Relaxed structures: TaMoS2Te2

Hydrostatic pressure was applied to TaMoS2Te2. The atoms and the lattice relaxed at each pressure.

TaMoS2Te2 (P3m1), at 1 GPa, relaxed in PBE+D3(BJ) (GPAW):
{"group": "P3m1", "cell": {"a": 3.377, "c": 12.593}, "sites": [["Mo", "1b", "1/3", "2/3", 0.2388], ["S", "1a", 0, 0, 0.1246], ["S", "1b", "1/3", "2/3", 0.6184], ["Ta", "1a", 0, 0, 0.7363], ["Te", "1a", 0, 0, 0.389], ["Te", "1b", "1/3", "2/3", 0.8929]]}

TaMoS2Te2 (P3m1), at 2 GPa, relaxed in PBE+D3(BJ) (GPAW):
{"group": "P3m1", "cell": {"a": 3.363, "c": 12.489}, "sites": [["Mo", "1b", "1/3", "2/3", 0.2386], ["S", "1a", 0, 0, 0.1233], ["S", "1b", "1/3", "2/3", 0.6171], ["Ta", "1a", 0, 0, 0.7363], ["Te", "1a", 0, 0, 0.3902], ["Te", "1b", "1/3", "2/3", 0.8944]]}

TaMoS2Te2 (P3m1), at 3 GPa, relaxed in PBE+D3(BJ) (GPAW):
{"group": "P3m1", "cell": {"a": 3.35, "c": 12.405}, "sites": [["Mo", "1b", "1/3", "2/3", 0.2384], ["S", "1a", 0, 0, 0.1223], ["S", "1b", "1/3", "2/3", 0.616], ["Ta", "1a", 0, 0, 0.7364], ["Te", "1a", 0, 0, 0.3912], ["Te", "1b", "1/3", "2/3", 0.8957]]}
